Relaxed structures: Pt3Se4Te2

In Pt3Se4Te2, a fraction x of the Te atoms was replaced by S. Every composition used one cell of 9 atoms with 2 of these sites, and the atoms and the lattice relaxed.

Pt3Se4Te2 (C2/m), relaxed in r2SCAN+D3(BJ) (our DFT code):
{"group": "C2/m", "cell": {"a": 6.657, "b": 11.529, "c": 5.211, "beta": 90.92}, "sites": [["Pt", "2a", 0, 0, 0], ["Pt", "4g", 0, 0.3297, 0], ["Se", "8j", 0.1718, 0.1643, 0.2416], ["Te", "4i", 0.1664, 0.5, 0.2725]]}

Pt3Se4Te2 (C2/m), relaxed in rVV10 (our DFT code):
{"group": "C2/m", "cell": {"a": 6.809, "b": 11.79, "c": 5.273, "beta": 91.01}, "sites": [["Pt", "2a", 0, 0, 0], ["Pt", "4g", 0, 0.3299, 0], ["Se", "8j", 0.1719, 0.1646, 0.2446], ["Te", "4i", 0.1677, 0.5, 0.2742]]}

Pt3Se4Te2 (C2/m), relaxed in optB88-vdW (CP2K):
{"group": "C2/m", "cell": {"a": 6.754, "b": 11.698, "c": 5.467, "beta": 91.33}, "sites": [["Pt", "2a", 0, 0, 0], ["Pt", "4g", 0, 0.3291, 0], ["Se", "8j", 0.173, 0.1646, 0.2366], ["Te", "4i", 0.1687, 0.5, 0.2705]]}

Pt3Se4TeS (Cm), relaxed in r2SCAN+D3(BJ) (our DFT code):
{"group": "Cm", "cell": {"a": 6.507, "b": 11.277, "c": 5.183, "beta": 90.56}, "sites": [["Pt", "2a", 0.4921, 0.5, 0.9944], ["Pt", "4b", 0.004, 0.3336, 0.9944], ["S", "2a", 0.159, 0.5, 0.7706], ["Se", "4b", 0.1676, 0.1641, 0.7446], ["Se", "4b", 0.3368, 0.3315, 0.2411], ["Te", "2a", 0.3321, 0, 0.2747]]}

Pt3Se4TeS (Cm), relaxed in rVV10 (our DFT code):
{"group": "Cm", "cell": {"a": 6.661, "b": 11.542, "c": 5.191, "beta": 90.69}, "sites": [["Pt", "2a", 0.4919, 0.5, 0.9943], ["Pt", "4b", 0.0041, 0.3339, 0.9944], ["S", "2a", 0.1591, 0.5, 0.7673], ["Se", "4b", 0.1669, 0.1645, 0.7396], ["Se", "4b", 0.3376, 0.3312, 0.2458], ["Te", "2a", 0.3319, 0, 0.2787]]}

Pt3Se4TeS (Cm), relaxed in optB88-vdW (CP2K):
{"group": "Cm", "cell": {"a": 6.606, "b": 11.443, "c": 5.367, "beta": 90.79}, "sites": [["Pt", "2a", 0.4913, 0.5, 0.9936], ["Pt", "4b", 0.0043, 0.3335, 0.9935], ["S", "2a", 0.1592, 0.5, 0.7736], ["Se", "4b", 0.1663, 0.1645, 0.7467], ["Se", "4b", 0.3376, 0.3315, 0.2385], ["Te", "2a", 0.3329, 0, 0.2754]]}

Pt3Se4S2 (C2/m), relaxed in r2SCAN+D3(BJ) (our DFT code):
{"group": "C2/m", "cell": {"a": 6.343, "b": 10.991, "c": 5.271, "beta": 90.36}, "sites": [["Pt", "2a", 0, 0, 0], ["Pt", "4g", 0, 0.3372, 0], ["S", "4i", 0.1712, 0.5, 0.2245], ["Se", "8j", 0.1662, 0.1683, 0.2508]]}

Pt3Se4S2 (C2/m), relaxed in rVV10 (our DFT code):
{"group": "C2/m", "cell": {"a": 6.502, "b": 11.263, "c": 5.166, "beta": 90.37}, "sites": [["Pt", "2a", 0, 0, 0], ["Pt", "4g", 0, 0.3375, 0], ["S", "4i", 0.172, 0.5, 0.2317], ["Se", "8j", 0.1659, 0.1686, 0.2603]]}

Pt3Se4S2 (C2/m), relaxed in optB88-vdW (CP2K):
{"group": "C2/m", "cell": {"a": 6.444, "b": 11.166, "c": 5.343, "beta": 90.39}, "sites": [["Pt", "2a", 0, 0, 0], ["Pt", "4g", 0, 0.3375, 0], ["S", "4i", 0.1715, 0.5, 0.2254], ["Se", "8j", 0.1663, 0.1683, 0.2533]]}
